Relaxed structures: BaCa3Al8

One point defect at a time was put into BaCa3Al8: Al vacancy (site 1 of 6); Ca interstitial; Ba interstitial. The perfect cell has 36 atoms. Its lattice was held, and the atoms relaxed.

A neutral Al vacancy (site 1 of 6) in BaCa3Al8 (Cm), 36-atom cell, relaxed in r2SCAN:
35
Lattice="-8.616 -4.9691 -0.0027 -0.0046 9.9463 -0.0027 2.8691 -1.6565 -9.3928" pbc="T T T"
Ba -2.726 -1.569 -9.383
Ba 2.696 -1.556 -9.38
Ba -0.004 3.145 -9.383
Al -5.747 0.009 -8.823
Al -2.881 4.972 -8.823
Ca -5.647 -3.25 -8.178
Ca -2.982 1.722 -8.215
Ca -0.009 6.516 -8.178
Al -2.868 -3.309 -6.403
Al -4.321 -0.833 -6.414
Al -5.767 1.66 -6.423
Al 1.431 4.138 -6.403
Al -4.321 4.165 -6.423
Al -1.439 4.159 -6.414
Al -1.392 -0.82 -6.312
Al 1.418 -0.819 -6.291
Al 0.014 1.615 -6.312
Ca -2.868 1.656 -4.825
Ca -5.749 -3.314 -4.703
Ca -0.004 6.636 -4.703
Al -2.864 -1.657 -4.126
Al -5.762 3.326 -4.125
Al 0.003 3.309 -4.126
Ca -5.75 0.002 -3.566
Ca -2.877 4.979 -3.566
Ca 0.007 -0.004 -3.461
Al -2.889 0.037 -2.01
Al -4.295 2.48 -2.024
Al -1.476 2.483 -2.01
Al -4.287 -2.511 -1.81
Al -7.159 -2.444 -1.808
Al -7.196 2.513 -1.8
Al -5.774 4.975 -1.8
Al 0.031 4.968 -1.81
Al -1.463 7.421 -1.808

A neutral Al vacancy (site 1 of 6) in BaCa3Al8 (Cm), 36-atom cell, relaxed in PBEsol:
35
Lattice="-8.5551 -4.9336 -0.0024 -0.0049 9.8757 -0.0024 2.8494 -1.6451 -9.3222" pbc="T T T"
Ba -2.723 -1.568 -9.317
Ba 2.694 -1.556 -9.313
Ba -0.003 3.142 -9.317
Al -5.705 0.01 -8.757
Al -2.861 4.936 -8.757
Ca -2.946 1.701 -8.157
Ca -5.62 -3.234 -8.125
Ca -0.009 6.484 -8.125
Al -2.848 -3.287 -6.362
Al -4.288 -0.826 -6.371
Al -5.724 1.649 -6.377
Al -4.29 4.133 -6.377
Al -1.429 4.126 -6.371
Al 1.423 4.11 -6.362
Al -1.386 -0.812 -6.285
Al 1.405 -0.811 -6.265
Al 0.01 1.606 -6.285
Ca -2.847 1.644 -4.775
Ca -5.709 -3.291 -4.672
Ca -0.004 6.59 -4.672
Al -2.846 -1.648 -4.092
Al -5.719 3.302 -4.091
Al 0.004 3.289 -4.092
Ca -5.709 0.002 -3.534
Ca -2.856 4.943 -3.534
Ca 0.006 -0.004 -3.437
Al -2.866 0.035 -1.963
Al -4.264 2.462 -1.975
Al -1.463 2.465 -1.963
Al -4.261 -2.491 -1.795
Al -7.112 -2.433 -1.792
Al -7.143 2.492 -1.785
Al -5.729 4.941 -1.785
Al 0.026 4.936 -1.795
Al -1.449 7.375 -1.792

A neutral Ca interstitial in BaCa3Al8 (Cm), 36-atom cell, relaxed in r2SCAN:
37
Lattice="-8.616 -4.9691 -0.0027 -0.0046 9.9463 -0.0027 2.8691 -1.6565 -9.3928" pbc="T T T"
Al -5.567 -0.056 -8.956
Ca 0.503 6.383 -8.988
Al 0.002 -0.068 -8.866
Al -2.776 5.074 -8.868
Ca -5.812 -3.268 -8.35
Ca -2.908 1.763 -8.35
Ca -0.793 -2.812 -6.908
Al -4.309 -0.782 -6.577
Al -3.428 -3.433 -6.456
Al 1.375 -0.728 -6.489
Al -1.572 -0.219 -6.456
Al -5.864 1.73 -6.524
Al -0.014 1.836 -6.453
Al -4.433 4.136 -6.456
Al -1.518 4.215 -6.492
Al 1.354 4.278 -6.522
Ca -5.876 -3.25 -4.768
Ca -2.955 1.809 -4.768
Ca 0.313 6.494 -4.481
Al -2.743 -1.686 -4.396
Al -5.748 3.363 -4.184
Al -0.002 3.361 -4.181
Ca -5.617 -0.027 -3.657
Ca 0.007 0.014 -3.681
Ca -2.844 5.029 -3.684
Al -1.305 7.428 -2.167
Al -4.23 -2.482 -2.059
Al -2.797 0 -2.059
Al -1.429 2.48 -1.959
Al -5.698 5.04 -1.962
Al -7.115 -2.474 -1.938
Al -7.091 2.526 -1.88
Al -4.247 2.495 -1.938
Al 0.052 4.943 -1.877
Ba -8.546 -4.897 -0.115
Ba -5.651 -0.007 -0.142
Ba -2.864 4.945 -0.115

A neutral Ca interstitial in BaCa3Al8 (Cm), 36-atom cell, relaxed in PBEsol:
37
Lattice="-8.5551 -4.9336 -0.0024 -0.0049 9.8757 -0.0024 2.8494 -1.6451 -9.3222" pbc="T T T"
Al -5.558 -0.037 -8.891
Ca 0.442 6.371 -8.928
Al -0.002 -0.072 -8.812
Al -2.755 5.044 -8.815
Ca -5.781 -3.242 -8.294
Ca -2.894 1.758 -8.294
Ca -0.738 7.052 -6.748
Al -4.308 -0.759 -6.53
Al -5.833 1.724 -6.489
Al 1.334 4.254 -6.487
Al -3.399 -3.372 -6.439
Al 1.377 -0.709 -6.446
Al -1.591 -0.239 -6.439
Al -0.007 1.806 -6.43
Al -4.384 4.109 -6.432
Al -1.514 4.169 -6.448
Ca -5.829 -3.222 -4.74
Ca -2.936 1.79 -4.74
Al -2.716 -1.678 -4.36
Ca 0.365 6.416 -4.381
Al -5.696 3.35 -4.157
Al -0.005 3.322 -4.155
Ca 0.005 0.005 -3.663
Ca -2.818 5 -3.666
Ca -5.558 -0.037 -3.621
Al -1.288 7.37 -2.129
Al -4.203 -2.466 -2.048
Al -2.777 0.003 -2.048
Al -7.065 -2.457 -1.92
Al -4.216 2.477 -1.92
Al -1.418 2.459 -1.941
Al -5.655 5.005 -1.943
Al -7.03 2.515 -1.84
Al 0.05 4.895 -1.838
Ba -8.489 -4.86 -0.12
Ba -5.618 -0.003 -0.137
Ba -2.847 4.912 -0.12
